Monoclinic Ca2ZnCdP2 from first principles

Ca2ZnCdP2 was derived from CaZnP (C2/m) by making a 1 + 1 superlattice of Zn and Cd (100) planes (on the ordered crystal's own axes).

The geometry is from HSE06 (VASP, 450 eV cutoff) under symmetry constraints. Values from r2SCAN (VASP) and the machine-learned potential PET-OMat-S follow a separate relaxation.

Computing times, on virtual CPUs of a shared Intel Xeon server
Method | k-points | One run
HSE06 (VASP) | 3×3×2 | not given
r2SCAN (VASP) | 6×6×4 | not given
SCAN (GPAW) | 6×6×4 | 6.1 min on 6 CPUs
HSE12 (VASP) | 4×4×2 | not given
PET-OMat-S | n/a | under 1 s on 1 CPU
One run is the wall time to compute the 6-atom cell from scratch, at fixed geometry with those k-points, plus any analysis of its bands, orbitals and charges, which differs between methods. Semilocal runs correct the energies, forces and stresses of HSE06 (VASP) for a coarse k-mesh, and a single run's time leaves them out.

The formation energy's elemental references include orthorhombic P. Optical values are for the mean permittivity over polarisations, from direct transitions, broadened by 0.1 eV or more, and lack excitons, local fields and phonons. They have a k-mesh of their own (10×10×6), which can leave them a few per cent off. For HSE06 they come from its own bands, often on a coarser mesh. The onset of absorption is not the band gap. In tests on known crystals, it was typically 23% too low in PBEsol and 8% too low in r2SCAN, but 9% too high with the hybrid HSE06. In tests on transparent crystals, the index at 589 nm was typically 11% too high in PBEsol and 6% too high in r2SCAN, and 3 or 4% off with the hybrid HSE06. The HSE06 k-mesh is coarse, which can put its gap about 0.1 eV off.

data_Ca2ZnCdP2
_symmetry_space_group_name_H-M 'Cm'
_symmetry_Int_Tables_number 8
_cell_length_a 9.96
_cell_length_b 4.132
_cell_length_c 6.806
_cell_angle_alpha 90
_cell_angle_beta 101.23
_cell_angle_gamma 90
loop_
_atom_site_label
_atom_site_fract_x
_atom_site_fract_y
_atom_site_fract_z
P1 0.8273 0 0.2594
P2 0.1833 0 0.7352
Ca1 0.8806 0 0.6955
Ca2 0.1217 0 0.3069
Cd1 0.6134 0 0.935
Zn1 0.3737 0 0.0681

Band gap (eV): HSE06 gives 1.42, r2SCAN gives 1.15
Formation energy (eV/atom): HSE06 gives −0.779, r2SCAN gives −0.848, PET-OMat-S gives −0.721
Volume per atom (Å³): HSE06 gives 22.90, r2SCAN gives 22.70, PET-OMat-S gives 23.10
Onset of strong absorption (10 per μm), in eV: HSE06 gives 2.42, r2SCAN gives 2.11
Reflectance at 589 nm (%): HSE06 gives 33.3, r2SCAN gives 40.6
Refractive index at 589 nm: HSE06 gives 3.72, r2SCAN gives 4.46

In HSE06 the gap is indirect.

At 0 K, PBEsol in the program VASP finds no imaginary vibration at the zone centre.